Crystal record: CaZnSbF (P4/nmm)

This crystal was derived from SrZnSbF (P4/nmm) by replacing Sr by Ca.

How was it computed?
PBEsol: plane-wave DFT (Quantum ESPRESSO), gave the structure
HSE06: hybrid DFT (VASP), at the PBEsol geometry
PET-OMAD-S: machine-learned potential, relaxed for itself

Computing times, on virtual CPUs of a shared Intel Xeon server
Method | k-points | One run
PBEsol (Quantum ESPRESSO) | 9×9×4 | 2.4 min on 6 CPUs
HSE06 (VASP) | 5×5×2 | not given
PET-OMAD-S | n/a | under 1 s on 1 CPU
One run is the wall time to compute the 8-atom cell from scratch, at fixed geometry with those k-points, plus any analysis of its bands, orbitals and charges, which differs between methods.

The thermal expansion is from quasi-harmonic theory to first order, for the perfect crystal. Against 85 measured crystals, PBEsol's mean coefficient was typically 8% off in insulators and 12% in metals, mostly too low, and one time in ten a quarter off or more. The phonons were computed in supercells, with k-meshes of their own.

Where are the atoms?
Tetragonal, P4/nmm (No. 129, origin choice 1), with a = 4.124 Å, c = 9.093 Å
F 2a (0, 0, 0)
Zn 2b (0, 0, 1/2)
Ca 2c (1/2, 0, 0.130)
Sb 2c (0, 1/2, 0.309)

What does the calculation predict?
Property | Method and value
Band gap (eV) | PBEsol gives 0.28, HSE06 gives 1.03
Formation energy (eV/atom) | PBEsol gives −1.725
Volume per atom (Å³) | PBEsol gives 19.33, PET-OMAD-S gives 19.39
Mean linear thermal expansion coefficient at 300 K (10⁻⁶/K) | PBEsol gives 19.0

The PBEsol gap is so narrow that the bands may be crossed or inverted.

What is known of its stability?
At 0 K, PBEsol finds no imaginary vibration at the zone centre, though PET-OMAD-S finds it unstable, with imaginary vibration in a supercell of 32 atoms (down to 54i cm⁻¹).